Relaxed structures: AgTaO3

Biaxial strain was applied to AgTaO3 in the (110) plane. Positive strain is tensile. The atoms and the rest of the lattice relaxed, so that the only stress is the imposed one.

AgTaO3 (Fd-3m), unstable to distortion according to a learned potential, relaxed in r2SCAN:
{"group": "Fd-3m", "origin": 2, "cell": {"a": 10.417}, "sites": [["Ag", "16c", 0, 0, 0], ["O", "48f", 0.068, 0.375, 0.875], ["Ta", "16d", 0, 0, 0.5]]}

AgTaO3 (Fd-3m), -2.4% biaxial strain in the (110) plane, relaxed in r2SCAN:
{"group": "Imma", "cell": {"a": 7.19, "b": 7.524, "c": 10.168}, "sites": [["Ag", "4a", 0, 0, 0], ["Ag", "4d", 0.25, 0.25, 0.75], ["O", "4e", 0, 0.25, 0.1768], ["O", "4e", 0, 0.25, 0.5718], ["O", "16j", 0.1957, 0.0585, 0.3751], ["Ta", "4b", 0, 0, 0.5], ["Ta", "4c", 0.25, 0.25, 0.25]]}

AgTaO3 (Fd-3m), -2.4% biaxial strain in the (110) plane, relaxed in PBE:
{"group": "Imma", "cell": {"a": 7.265, "b": 7.616, "c": 10.275}, "sites": [["Ag", "4a", 0, 0, 0], ["Ag", "4d", 0.25, 0.25, 0.75], ["O", "4e", 0, 0.25, 0.1783], ["O", "4e", 0, 0.25, 0.5721], ["O", "16j", 0.1943, 0.0605, 0.3755], ["Ta", "4b", 0, 0, 0.5], ["Ta", "4c", 0.25, 0.25, 0.25]]}

AgTaO3 (Fd-3m), -1.2% biaxial strain in the (110) plane, relaxed in r2SCAN:
{"group": "Imma", "cell": {"a": 7.278, "b": 7.439, "c": 10.293}, "sites": [["Ag", "4a", 0, 0, 0], ["Ag", "4d", 0.25, 0.25, 0.75], ["O", "4e", 0, 0.25, 0.1796], ["O", "4e", 0, 0.25, 0.5696], ["O", "16j", 0.1944, 0.0576, 0.3751], ["Ta", "4b", 0, 0, 0.5], ["Ta", "4c", 0.25, 0.25, 0.25]]}

AgTaO3 (Fd-3m), -1.2% biaxial strain in the (110) plane, relaxed in PBE:
{"group": "Imma", "cell": {"a": 7.355, "b": 7.522, "c": 10.401}, "sites": [["Ag", "4a", 0, 0, 0], ["Ag", "4d", 0.25, 0.25, 0.75], ["O", "4e", 0, 0.25, 0.181], ["O", "4e", 0, 0.25, 0.569], ["O", "16j", 0.1931, 0.0592, 0.3752], ["Ta", "4b", 0, 0, 0.5], ["Ta", "4c", 0.25, 0.25, 0.25]]}

AgTaO3 (Fd-3m), +1.2% biaxial strain in the (110) plane, relaxed in r2SCAN:
{"group": "Imma", "cell": {"a": 7.302, "b": 7.455, "c": 10.543}, "sites": [["Ag", "4a", 0, 0, 0], ["Ag", "4d", 0.25, 0.25, 0.75], ["O", "4e", 0, 0.25, 0.1832], ["O", "4e", 0, 0.25, 0.566], ["O", "16j", 0.1932, 0.0586, 0.3751], ["Ta", "4b", 0, 0, 0.5], ["Ta", "4c", 0.25, 0.25, 0.25]]}

AgTaO3 (Fd-3m), +1.2% biaxial strain in the (110) plane, relaxed in PBE:
{"group": "Imma", "cell": {"a": 7.377, "b": 7.533, "c": 10.654}, "sites": [["Ag", "4a", 0, 0, 0], ["Ag", "4d", 0.25, 0.25, 0.75], ["O", "4e", 0, 0.25, 0.1849], ["O", "4e", 0, 0.25, 0.5649], ["O", "16j", 0.1922, 0.0599, 0.3752], ["Ta", "4b", 0, 0, 0.5], ["Ta", "4c", 0.25, 0.25, 0.25]]}

AgTaO3 (Fd-3m), +2.4% biaxial strain in the (110) plane, relaxed in r2SCAN:
{"group": "Imma", "cell": {"a": 7.244, "b": 7.543, "c": 10.668}, "sites": [["Ag", "4a", 0, 0, 0], ["Ag", "4d", 0.25, 0.25, 0.75], ["O", "4e", 0, 0.25, 0.1842], ["O", "4e", 0, 0.25, 0.5645], ["O", "16j", 0.1933, 0.0603, 0.3752], ["Ta", "4b", 0, 0, 0.5], ["Ta", "4c", 0.25, 0.25, 0.25]]}

AgTaO3 (Fd-3m), +2.4% biaxial strain in the (110) plane, relaxed in PBE:
{"group": "Imma", "cell": {"a": 7.318, "b": 7.623, "c": 10.78}, "sites": [["Ag", "4a", 0, 0, 0], ["Ag", "4d", 0.25, 0.25, 0.75], ["O", "4e", 0, 0.25, 0.1861], ["O", "4e", 0, 0.25, 0.5635], ["O", "16j", 0.1924, 0.0617, 0.3755], ["Ta", "4b", 0, 0, 0.5], ["Ta", "4c", 0.25, 0.25, 0.25]]}

AgTaO3 (Fd-3m), +2.4% biaxial strain in the (110) plane, other dimensions held, relaxed in r2SCAN:
{"group": "Imma", "cell": {"a": 7.366, "b": 7.543, "c": 10.668}, "sites": [["Ag", "4a", 0, 0, 0], ["Ag", "4d", 0.25, 0.25, 0.75], ["O", "4e", 0, 0.25, 0.1859], ["O", "4e", 0, 0.25, 0.5641], ["O", "16j", 0.1915, 0.0608, 0.3753], ["Ta", "4b", 0, 0, 0.5], ["Ta", "4c", 0.25, 0.25, 0.25]]}

AgTaO3 (Fd-3m), +2.4% biaxial strain in the (110) plane, other dimensions held, relaxed in PBE:
{"group": "Imma", "cell": {"a": 7.444, "b": 7.623, "c": 10.78}, "sites": [["Ag", "4a", 0, 0, 0], ["Ag", "4d", 0.25, 0.25, 0.75], ["O", "4e", 0, 0.25, 0.1877], ["O", "4e", 0, 0.25, 0.563], ["O", "16j", 0.1904, 0.0622, 0.3754], ["Ta", "4b", 0, 0, 0.5], ["Ta", "4c", 0.25, 0.25, 0.25]]}
